Relaxed structures: InGaTe2

A second layer was laid on a sheet of InGaTe2, in different stackings. The atoms and the in-plane lattice relaxed, and the threefold axis kept the layers from sliding.

A sheet of InGaTe2, relaxed in PBE+D3(BJ) (GPAW):
4
Lattice="4.1781 0 0 -2.089 3.6183 0 0 0 18.3314" pbc="T T F"
Te 0 2.412 6.506
In 2.089 1.206 7.972
Ga 2.089 1.206 10.585
Te 0 2.412 11.832

A sheet of InGaTe2, relaxed in PBEsol+D4 (our DFT code):
4
Lattice="4.1272 0 0 -2.0636 3.5743 0 0 0 18.3314" pbc="T T F"
Te 0 2.383 6.525
In 2.064 1.191 7.987
Ga 2.064 1.191 10.574
Te 0 2.383 11.809

A sheet of InGaTe2, relaxed in r2SCAN+D4 (our DFT code):
4
Lattice="4.1875 0 0 -2.0938 3.6265 0 0 0 18.3314" pbc="T T F"
Te 0 2.418 6.533
In 2.094 1.209 7.975
Ga 2.094 1.209 10.585
Te 0 2.418 11.801

A sheet of InGaTe2, two layers, parallel, Te over Ga, relaxed in PBE+D3(BJ) (GPAW):
8
Lattice="4.1819 0 0 -2.0909 3.6216 0 0 0 26.6552" pbc="T T F"
Te 2.091 1.207 6.411
In 0 0 7.874
Ga 0 0 10.486
Te 2.091 1.207 11.731
Te 0 0 14.932
In 0 2.414 16.391
Ga 0 2.414 19.003
Te 0 0 20.247

A sheet of InGaTe2, two layers, parallel, Te over Ga, relaxed in PBEsol+D4 (our DFT code):
8
Lattice="4.1331 0 0 -2.0665 3.5794 0 0 0 26.6552" pbc="T T F"
Te 2.067 1.193 6.502
In 0 0 7.96
Ga 0 0 10.547
Te 2.067 1.193 11.781
Te 0 0 14.876
In 0 2.386 16.335
Ga 0 2.386 18.921
Te 0 0 20.152

A sheet of InGaTe2, two layers, parallel, Te over Ga, relaxed in r2SCAN+D4 (our DFT code):
8
Lattice="4.1904 0 0 -2.0952 3.629 0 0 0 26.6552" pbc="T T F"
Te 2.095 1.21 6.299
In 0 0 7.739
Ga 0 0 10.349
Te 2.095 1.21 11.563
Te 0 0 15.093
In 0 2.419 16.533
Ga 0 2.419 19.142
Te 0 0 20.357

A sheet of InGaTe2, two layers, parallel, Te over Te, relaxed in PBE+D3(BJ) (GPAW):
8
Lattice="4.1739 0 0 -2.0869 3.6147 0 0 0 27.3552" pbc="T T F"
Te 2.087 1.205 6.319
In 0 0 7.788
Ga 0 0 10.4
Te 2.087 1.205 11.649
Te 2.087 1.205 15.709
In 0 0 17.179
Ga 0 0 19.792
Te 2.087 1.205 21.04

A sheet of InGaTe2, two layers, parallel, Te over Te, relaxed in PBEsol+D4 (our DFT code):
8
Lattice="4.1237 0 0 -2.0618 3.5712 0 0 0 27.3552" pbc="T T F"
Te 2.062 1.19 6.403
In 0 0 7.867
Ga 0 0 10.454
Te 2.062 1.19 11.69
Te 2.062 1.19 15.663
In 0 0 17.13
Ga 0 0 19.716
Te 2.062 1.19 20.952

A sheet of InGaTe2, two layers, parallel, Te over Te, relaxed in r2SCAN+D4 (our DFT code):
8
Lattice="4.1854 0 0 -2.0927 3.6247 0 0 0 27.3552" pbc="T T F"
Te 2.093 1.208 6.249
In 0 0 7.692
Ga 0 0 10.301
Te 2.093 1.208 11.518
Te 2.093 1.208 15.836
In 0 0 17.281
Ga 0 0 19.89
Te 2.093 1.208 21.108

A sheet of InGaTe2, two layers, parallel, Te over a hollow, relaxed in PBE+D3(BJ) (GPAW):
8
Lattice="4.1821 0 0 -2.091 3.6218 0 0 0 26.6552" pbc="T T F"
Te 2.091 1.207 6.427
In 0 0 7.89
Ga 0 0 10.502
Te 2.091 1.207 11.742
Te 0 2.415 14.913
In 2.091 1.207 16.377
Ga 2.091 1.207 18.99
Te 0 2.415 20.233

A sheet of InGaTe2, two layers, parallel, Te over a hollow, relaxed in PBEsol+D4 (our DFT code):
8
Lattice="4.1332 0 0 -2.0666 3.5795 0 0 0 26.6552" pbc="T T F"
Te 2.067 1.193 6.524
In 0 0 7.982
Ga 0 0 10.569
Te 2.067 1.193 11.798
Te 0 2.386 14.852
In 2.067 1.193 16.315
Ga 2.067 1.193 18.902
Te 0 2.386 20.133

A sheet of InGaTe2, two layers, parallel, Te over a hollow, relaxed in r2SCAN+D4 (our DFT code):
8
Lattice="4.1906 0 0 -2.0953 3.6292 0 0 0 26.6552" pbc="T T F"
Te 2.095 1.21 6.314
In 0 0 7.755
Ga 0 0 10.364
Te 2.095 1.21 11.577
Te 0 2.419 15.077
In 2.095 1.21 16.518
Ga 2.095 1.21 19.127
Te 0 2.419 20.342

A sheet of InGaTe2, two layers, turned 180°, Te over Te, relaxed in PBE+D3(BJ) (GPAW):
8
Lattice="4.1738 0 0 -2.0869 3.6147 0 0 0 27.3552" pbc="T T F"
Te 2.087 1.205 6.322
In 0 0 7.79
Ga 0 0 10.402
Te 2.087 1.205 11.65
Te 2.087 1.205 15.707
In 0 2.41 17.177
Ga 0 2.41 19.789
Te 2.087 1.205 21.038

A sheet of InGaTe2, two layers, turned 180°, Te over Te, relaxed in PBEsol+D4 (our DFT code):
8
Lattice="4.1235 0 0 -2.0618 3.5711 0 0 0 27.3552" pbc="T T F"
Te 2.062 1.19 6.405
In 0 0 7.869
Ga 0 0 10.455
Te 2.062 1.19 11.691
Te 2.062 1.19 15.661
In 0 2.381 17.128
Ga 0 2.381 19.715
Te 2.062 1.19 20.95

A sheet of InGaTe2, two layers, turned 180°, Te over Te, relaxed in r2SCAN+D4 (our DFT code):
8
Lattice="4.1854 0 0 -2.0927 3.6247 0 0 0 27.3552" pbc="T T F"
Te 2.093 1.208 6.255
In 0 0 7.698
Ga 0 0 10.307
Te 2.093 1.208 11.524
Te 2.093 1.208 15.83
In 0 2.416 17.275
Ga 0 2.416 19.884
Te 2.093 1.208 21.101
